Relaxed structures: Nb5MoCo4

Biaxial strain was applied to Nb5MoCo4 in the (001) plane. Positive strain is tensile. The atoms and the rest of the lattice relaxed, so that the only stress is the imposed one.

Nb5MoCo4 (P4/mmm), -0.5% biaxial strain in the (001) plane, relaxed in r2SCAN (VASP):
{"group": "P4/mmm", "cell": {"a": 3.18, "c": 14.304}, "sites": [["Co", "2h", 0.5, 0.5, 0.0954], ["Co", "2h", 0.5, 0.5, 0.2862], ["Mo", "1d", 0.5, 0.5, 0.5], ["Nb", "1a", 0, 0, 0], ["Nb", "2g", 0, 0, 0.1895], ["Nb", "2g", 0, 0, 0.3907]]}

Nb5MoCo4 (P4/mmm), -0.5% biaxial strain in the (001) plane, relaxed in PBEsol (VASP):
{"group": "P4/mmm", "cell": {"a": 3.156, "c": 14.231}, "sites": [["Co", "2h", 0.5, 0.5, 0.0957], ["Co", "2h", 0.5, 0.5, 0.2869], ["Mo", "1d", 0.5, 0.5, 0.5], ["Nb", "1a", 0, 0, 0], ["Nb", "2g", 0, 0, 0.1902], ["Nb", "2g", 0, 0, 0.3909]]}

Nb5MoCo4 (P4/mmm), -1% biaxial strain in the (001) plane, relaxed in r2SCAN (VASP):
{"group": "P4/mmm", "cell": {"a": 3.164, "c": 14.369}, "sites": [["Co", "2h", 0.5, 0.5, 0.0957], ["Co", "2h", 0.5, 0.5, 0.2865], ["Mo", "1d", 0.5, 0.5, 0.5], ["Nb", "1a", 0, 0, 0], ["Nb", "2g", 0, 0, 0.1897], ["Nb", "2g", 0, 0, 0.3908]]}

Nb5MoCo4 (P4/mmm), -1% biaxial strain in the (001) plane, relaxed in PBEsol (VASP):
{"group": "P4/mmm", "cell": {"a": 3.14, "c": 14.3}, "sites": [["Co", "2h", 0.5, 0.5, 0.096], ["Co", "2h", 0.5, 0.5, 0.2873], ["Mo", "1d", 0.5, 0.5, 0.5], ["Nb", "1a", 0, 0, 0], ["Nb", "2g", 0, 0, 0.1903], ["Nb", "2g", 0, 0, 0.391]]}

Nb5MoCo4 (P4/mmm), -1.5% biaxial strain in the (001) plane, relaxed in r2SCAN (VASP):
{"group": "P4/mmm", "cell": {"a": 3.148, "c": 14.441}, "sites": [["Co", "2h", 0.5, 0.5, 0.096], ["Co", "2h", 0.5, 0.5, 0.2869], ["Mo", "1d", 0.5, 0.5, 0.5], ["Nb", "1a", 0, 0, 0], ["Nb", "2g", 0, 0, 0.1898], ["Nb", "2g", 0, 0, 0.3909]]}

Nb5MoCo4 (P4/mmm), -1.5% biaxial strain in the (001) plane, relaxed in PBEsol (VASP):
{"group": "P4/mmm", "cell": {"a": 3.124, "c": 14.381}, "sites": [["Co", "2h", 0.5, 0.5, 0.0963], ["Co", "2h", 0.5, 0.5, 0.2878], ["Mo", "1d", 0.5, 0.5, 0.5], ["Nb", "1a", 0, 0, 0], ["Nb", "2g", 0, 0, 0.1904], ["Nb", "2g", 0, 0, 0.3911]]}

Nb5MoCo4 (P4/mmm), -1.5% biaxial strain in the (001) plane, other dimensions held, relaxed in r2SCAN (VASP):
{"group": "P4/mmm", "cell": {"a": 3.148, "c": 14.238}, "sites": [["Co", "2h", 0.5, 0.5, 0.0956], ["Co", "2h", 0.5, 0.5, 0.2866], ["Mo", "1d", 0.5, 0.5, 0.5], ["Nb", "1a", 0, 0, 0], ["Nb", "2g", 0, 0, 0.1897], ["Nb", "2g", 0, 0, 0.3906]]}

Nb5MoCo4 (P4/mmm), -1.5% biaxial strain in the (001) plane, other dimensions held, relaxed in PBEsol (VASP):
{"group": "P4/mmm", "cell": {"a": 3.124, "c": 14.167}, "sites": [["Co", "2h", 0.5, 0.5, 0.0958], ["Co", "2h", 0.5, 0.5, 0.2874], ["Mo", "1d", 0.5, 0.5, 0.5], ["Nb", "1a", 0, 0, 0], ["Nb", "2g", 0, 0, 0.1903], ["Nb", "2g", 0, 0, 0.3908]]}
